Relaxed structures: MoRu6

The outermost plane of Ru on both faces of a (001) film of MoRu6 was replaced by Fe, Co or Ni. The film has 14 atoms in its cell. They relaxed, at the in-plane lattice that an earlier step gave it.

A (001) film of MoRu6, about 12 Å thick ({210} on the underlying cubic axes), relaxed in PBEsol:
14
Lattice="4.6523 -0.0001 0 -1.5412 3.4591 0 0 0 24.0341" pbc="T T F"
Ru 1.512 2.747 6.672
Ru 3.876 1.727 7.406
Ru 1.57 0.699 8.203
Mo 2.345 3.118 8.982
Ru 0.019 2.081 9.917
Ru 2.288 1.019 10.784
Ru 0.012 0.005 11.615
Ru 0.78 2.42 12.419
Ru 3.156 1.406 13.25
Ru 0.773 0.344 14.118
Mo 1.558 2.767 15.052
Ru 3.874 1.726 15.831
Ru 1.567 0.698 16.628
Ru 2.39 3.138 17.362

A (001) film of MoRu6, about 12 Å thick ({210} on the underlying cubic axes), with Fe for the outermost Ru, spin-polarized, relaxed in PBEsol:
14
Lattice="4.6523 -0.0001 0 -1.5412 3.4591 0 0 0 23.6909" pbc="T T F"
Fe 1.527 2.753 6.594
Ru 3.877 1.727 7.271
Ru 1.565 0.697 7.993
Mo 2.372 3.13 8.844
Ru 0.018 2.081 9.727
Ru 2.3 1.025 10.613
Ru 3.11 3.458 11.449
Ru 0.793 2.426 12.242
Ru 3.144 1.401 13.078
Ru 0.774 0.345 13.963
Mo 1.531 2.755 14.847
Ru 3.879 1.728 15.698
Ru 1.567 0.698 16.42
Fe 2.375 3.131 17.097

A (001) film of MoRu6, about 12 Å thick ({210} on the underlying cubic axes), with Co for the outermost Ru, spin-polarized, relaxed in PBEsol:
14
Lattice="4.6523 -0.0001 0 -1.5412 3.4591 0 0 0 23.6909" pbc="T T F"
Co 1.484 2.734 6.622
Ru 3.859 1.719 7.286
Ru 1.557 0.694 7.988
Mo 2.363 3.126 8.839
Ru 0.009 2.077 9.733
Ru 2.297 1.024 10.615
Ru 0 0 11.445
Ru 0.791 2.425 12.246
Ru 3.146 1.402 13.076
Ru 0.783 0.349 13.957
Mo 1.539 2.759 14.852
Ru -0.766 1.732 15.702
Ru 1.585 0.706 16.405
Co 2.419 3.151 17.069

A (001) film of MoRu6, about 12 Å thick ({210} on the underlying cubic axes), with Ni for the outermost Ru, relaxed in PBEsol:
14
Lattice="4.6523 -0.0001 0 -1.5412 3.4591 0 0 0 23.6909" pbc="T T F"
Ni 1.509 2.745 6.582
Ru 3.86 1.72 7.295
Ru 1.567 0.698 8.029
Mo 2.368 3.128 8.83
Ru 0.02 2.082 9.724
Ru 2.293 1.022 10.616
Ru 3.108 3.458 11.448
Ru 0.794 2.427 12.243
Ru 3.151 1.404 13.074
Ru 0.772 0.344 13.967
Mo 1.534 2.756 14.861
Ru 3.877 1.727 15.662
Ru 1.584 0.706 16.396
Ni 2.394 3.14 17.109
